Computed properties of InAl2BAs4 (R3m)

The starting structure is that of AlAs (F-43m), with 1/4 of the Al replaced by B and 1/4 of the Al replaced by In in one ordered arrangement.

The geometry is from LDA (420 eV cutoff) under symmetry constraints. Single-point runs followed with the hybrid HSE06. Values from the machine-learned potential PET-MAD-S 1.6 follow a separate relaxation.

Computing times, on virtual CPUs of a shared Intel Xeon (Granite Rapids) server
Method | k-points | One run
LDA | 7×7×7 | 84 s on 1 CPU
r2SCAN+D3(BJ)-ATM | 7×7×7 | 65 s on 1 CPU
HSE06 | 4×4×4 | 3.5 min on 2 CPUs
PET-MAD-S 1.6 | n/a | under 1 s on 1 CPU
One run is the wall time to compute the 8-atom cell from scratch, at fixed geometry with those k-points, plus any analysis of its bands, orbitals and charges, which differs between methods.

{"space_group": "R3m (No. 160, hexagonal axes)", "abc_angstrom": [3.901, 3.901, 38.714], "angles": [90, 90, 120], "sites": [["B", "3a", 0, 0, 0.7508], ["Al", "3a", 0, 0, 0.4961], ["Al", "3a", 0, 0, 0.2477], ["As", "3a", 0, 0, 0.6982], ["As", "3a", 0, 0, 0.433], ["As", "3a", 0, 0, 0.185], ["As", "3a", 0, 0, 0.9363], ["In", "3a", 0, 0, 0.0028]]}

Al has 4 As at 2.41 to 2.44 Å; In has 4 As at 2.51 to 2.57 Å; B has 4 As at 2.03 to 2.33 Å.

At 0 K, LDA finds no imaginary vibration at the zone centre.

Band gap (eV): LDA gives 0.00, HSE06 gives 0.21
Formation energy (eV/atom): LDA gives −0.081, PET-MAD-S 1.6 gives −0.220
Volume per atom (Å³): LDA gives 21.25, PET-MAD-S 1.6 gives 21.93
Bulk modulus (GPa): PET-MAD-S 1.6 gives 71
Highest TO phonon at Γ (cm⁻¹): LDA gives 630, PET-MAD-S 1.6 gives 624

It has no band gap in LDA.